Relaxed structures: Ba2LaTaO6

A uniaxial stress strained Ba2LaTaO6 along [0001]. Positive strain is tensile. The atoms and the rest of the lattice relaxed, so that the only stress is the imposed one.

Ba2LaTaO6 (R-3), -0.75% uniaxial strain along [0001], relaxed in PBE (VASP):
{"group": "R-3", "cell": {"a": 6.212, "c": 14.83}, "sites": [["Ba", "6c", 0, 0, 0.2531], ["La", "3a", 0, 0, 0], ["O", "18f", 0.0333, 0.5747, 0.2449], ["Ta", "3b", 0, 0, 0.5]]}

Ba2LaTaO6 (R-3), -1.5% uniaxial strain along [0001], relaxed in PBE (VASP):
{"group": "R-3", "cell": {"a": 6.225, "c": 14.718}, "sites": [["Ba", "6c", 0, 0, 0.2534], ["La", "3a", 0, 0, 0], ["O", "18f", 0.034, 0.5759, 0.2453], ["Ta", "3b", 0, 0, 0.5]]}

Ba2LaTaO6 (R-3), -2.25% uniaxial strain along [0001], relaxed in PBE (VASP):
{"group": "R-3", "cell": {"a": 6.238, "c": 14.606}, "sites": [["Ba", "6c", 0, 0, 0.2537], ["La", "3a", 0, 0, 0], ["O", "18f", 0.0347, 0.5771, 0.2457], ["Ta", "3b", 0, 0, 0.5]]}

Ba2LaTaO6 (R-3), -2.25% uniaxial strain along [0001], other dimensions held, relaxed in PBE (VASP):
{"group": "R-3", "cell": {"a": 6.199, "c": 14.606}, "sites": [["Ba", "6c", 0, 0, 0.2531], ["La", "3a", 0, 0, 0], ["O", "18f", 0.0338, 0.5774, 0.2455], ["Ta", "3b", 0, 0, 0.5]]}
